Relaxed structures: TiB2

Superlattices of TiB2 and AlB2 were built with (0001) interfaces. Each has n planes of Ti and then n of Al, and n was varied. Each stands free: its atoms and lattice relaxed, so the two kinds of layer share one in-plane lattice. The two pure crystals are given unstrained, in the same structure.

TiAlB4 (P6/mmm), 1 + 1 superlattice, relaxed in LDA (GPAW):
{"group": "P6/mmm", "cell": {"a": 2.962, "c": 6.501}, "sites": [["Al", "1a", 0, 0, 0], ["B", "4h", "1/3", "2/3", 0.2482], ["Ti", "1b", 0, 0, 0.5]]}

TiAlB4 (P6/mmm), 1 + 1 superlattice, relaxed in rSCAN (GPAW):
{"group": "P6/mmm", "cell": {"a": 2.985, "c": 6.588}, "sites": [["Al", "1a", 0, 0, 0], ["B", "4h", "1/3", "2/3", 0.2461], ["Ti", "1b", 0, 0, 0.5]]}

TiAlB4 (P6/mmm), 2 + 2 superlattice, relaxed in LDA (GPAW):
{"group": "P6/mmm", "cell": {"a": 2.975, "c": 12.873}, "sites": [["Al", "2e", 0, 0, 0.1266], ["B", "2c", "1/3", "2/3", 0], ["B", "2d", "1/3", "2/3", 0.5], ["B", "4h", "1/3", "2/3", 0.25], ["Ti", "2e", 0, 0, 0.3787]]}
